Relaxed structures: NaTiNBr

Biaxial strain was applied to NaTiNBr in the (11-20) plane. Positive strain is tensile. Indices refer to the conventional cell of the ordered crystal (R3m). The atoms and the rest of the lattice relaxed, so that the only stress is the imposed one.

NaTiNBr (R3m), -1% biaxial strain in the (11-20) plane, spin-polarized, relaxed in PBEsol (VASP):
{"group": "Cm", "cell": {"a": 5.668, "b": 3.319, "c": 6.879, "beta": 105.94}, "sites": [["Br", "2a", 0.4059, 0, 0.2161], ["N", "2a", 0.1012, 0.5, 0.8058], ["Na", "2a", 0.1829, 0, 0.5488], ["Ti", "2a", 0.47, 0.5, 0.9093]]}

NaTiNBr (R3m), +1% biaxial strain in the (11-20) plane, spin-polarized, relaxed in PBEsol (VASP):
{"group": "Cm", "cell": {"a": 5.782, "b": 3.292, "c": 7.018, "beta": 105.94}, "sites": [["Br", "2a", 0.4041, 0, 0.213], ["N", "2a", 0.1035, 0.5, 0.8085], ["Na", "2a", 0.183, 0, 0.5498], ["Ti", "2a", 0.4694, 0.5, 0.9087]]}

NaTiNBr (R3m), +2% biaxial strain in the (11-20) plane, spin-polarized, relaxed in PBEsol (VASP):
{"group": "Cm", "cell": {"a": 5.839, "b": 3.281, "c": 7.087, "beta": 105.94}, "sites": [["Br", "2a", 0.4039, 0, 0.2113], ["N", "2a", 0.1046, 0.5, 0.81], ["Na", "2a", 0.1824, 0, 0.5503], ["Ti", "2a", 0.4691, 0.5, 0.9083]]}

NaTiNBr (R3m), +2% biaxial strain in the (11-20) plane, other dimensions held, spin-polarized, relaxed in PBEsol (VASP):
{"group": "Cm", "cell": {"a": 5.839, "b": 3.305, "c": 7.087, "beta": 105.94}, "sites": [["Br", "2a", 0.4038, 0, 0.211], ["N", "2a", 0.1045, 0.5, 0.8108], ["Na", "2a", 0.1826, 0, 0.5501], ["Ti", "2a", 0.4692, 0.5, 0.908]]}
